Relaxed structures: Ta4Al5

Films of Ta4Al5 were cut with (100) or (110) faces. Each has the bulk's composition, and bare surfaces. The in-plane lattice was held at the bulk's, and all atoms relaxed.

Ta4Al5 (I4/mmm), relaxed in PBEsol:
{"group": "I4/mmm", "cell": {"a": 8.802, "c": 3.759}, "sites": [["Al", "2a", 0, 0, 0], ["Al", "8h", 0.1703, 0.1703, 0.5], ["Ta", "8i", 0, 0.3211, 0]]}

Ta4Al5 (I4/mmm), relaxed in r2SCAN+SOC:
{"group": "I4/mmm", "cell": {"a": 8.821, "c": 3.776}, "sites": [["Al", "2a", 0, 0, 0], ["Al", "8h", 0.1706, 0.1706, 0.5], ["Ta", "8i", 0, 0.32, 0]]}

The (100) surface of Ta4Al5 (I4/mmm), 8.8 Å film, relaxed in r2SCAN:
18
Lattice="3.7759 0 0 0 8.8226 0 0 0 20.557" pbc="T T F"
Al 0 3.049 6.582
Al 0 5.774 6.582
Ta 0 0 6.747
Ta 1.888 1.604 8.035
Ta 1.888 7.218 8.035
Al 1.888 4.411 8.053
Ta 0 0 9.562
Al 0 2.936 9.575
Al 0 5.887 9.575
Al 1.888 1.476 10.982
Ta 1.888 4.411 10.995
Al 1.888 7.347 10.982
Al 0 0 12.504
Ta 0 2.807 12.522
Ta 0 6.015 12.522
Ta 1.888 4.411 13.81
Al 1.888 1.362 13.975
Al 1.888 7.46 13.975

The (100) surface of Ta4Al5 (I4/mmm), 8.8 Å film, relaxed in PBEsol:
18
Lattice="3.759 0 0 0 8.8018 0 0 0 20.557" pbc="T T F"
Al 0 3.029 6.569
Al 0 5.773 6.569
Ta 0 0 6.763
Ta 1.879 1.597 8.038
Ta 1.879 7.205 8.038
Al 1.879 4.401 8.057
Ta 0 0 9.555
Al 0 2.928 9.579
Al 0 5.874 9.579
Al 1.879 1.473 10.978
Ta 1.879 4.401 11.002
Al 1.879 7.329 10.978
Al 0 0 12.5
Ta 0 2.804 12.519
Ta 0 5.998 12.519
Ta 1.879 4.401 13.794
Al 1.879 1.372 13.988
Al 1.879 7.429 13.988

The (100) surface of Ta4Al5 (I4/mmm), 8.8 Å film, relaxed in r2SCAN+SOC:
18
Lattice="3.7762 0 0 0 8.8209 0 0 0 20.557" pbc="T T F"
Al 0 3.043 6.585
Al 0 5.778 6.585
Ta 0 0 6.747
Ta 1.888 1.603 8.037
Ta 1.888 7.218 8.037
Al 1.888 4.41 8.05
Ta 0 0 9.568
Al 0 2.934 9.576
Al 0 5.887 9.576
Al 1.888 1.477 10.981
Ta 1.888 4.41 10.989
Al 1.888 7.344 10.981
Al 0 0 12.507
Ta 0 2.808 12.52
Ta 0 6.013 12.52
Ta 1.888 4.41 13.81
Al 1.888 1.367 13.972
Al 1.888 7.454 13.972

The (110) surface of Ta4Al5 (I4/mmm), 12.5 Å film, relaxed in r2SCAN:
18
Lattice="3.7759 0 0 -1.8879 6.2385 0 0 0 23.4728" pbc="T T F"
Al 0 0 6.349
Ta 1.888 2.025 6.729
Ta 0 4.213 6.729
Al 1.888 0 8.575
Al 0 2.13 8.628
Al 1.888 4.109 8.628
Ta 1.888 1.995 10.594
Ta 0 4.244 10.594
Al 0 0 10.74
Al 1.888 0 12.733
Ta 0 1.995 12.879
Ta 1.888 4.244 12.879
Al 1.888 2.13 14.845
Al 0 4.109 14.845
Al 0 0 14.898
Ta 0 2.025 16.744
Ta 1.888 4.213 16.744
Al 1.888 0 17.124

The (110) surface of Ta4Al5 (I4/mmm), 12.5 Å film, relaxed in PBEsol:
18
Lattice="3.759 0 0 -1.8795 6.2238 0 0 0 23.4728" pbc="T T F"
Al 0 0 6.342
Ta 1.879 2.032 6.743
Ta 0 4.192 6.743
Al 1.879 0 8.578
Al 0 2.121 8.636
Al 1.879 4.103 8.636
Ta 1.879 2 10.607
Ta 0 4.224 10.607
Al 0 0 10.74
Al 1.879 0 12.733
Ta 0 2 12.866
Ta 1.879 4.224 12.866
Al 1.879 2.121 14.837
Al 0 4.103 14.837
Al 0 0 14.895
Ta 0 2.032 16.73
Ta 1.879 4.192 16.73
Al 1.879 0 17.13

The (110) surface of Ta4Al5 (I4/mmm), 12.5 Å film, relaxed in r2SCAN+SOC:
18
Lattice="3.7762 0 0 -1.8881 6.2374 0 0 0 23.4728" pbc="T T F"
Al 0 0 6.351
Ta 1.888 2.024 6.728
Ta 0 4.214 6.728
Al 1.888 0 8.579
Al 0 2.13 8.63
Al 1.888 4.107 8.63
Ta 1.888 1.994 10.6
Ta 0 4.243 10.6
Al 0 0 10.741
Al 1.888 0 12.732
Ta 0 1.994 12.873
Ta 1.888 4.243 12.873
Al 1.888 2.13 14.843
Al 0 4.107 14.843
Al 0 0 14.894
Ta 0 2.024 16.745
Ta 1.888 4.214 16.745
Al 1.888 0 17.122
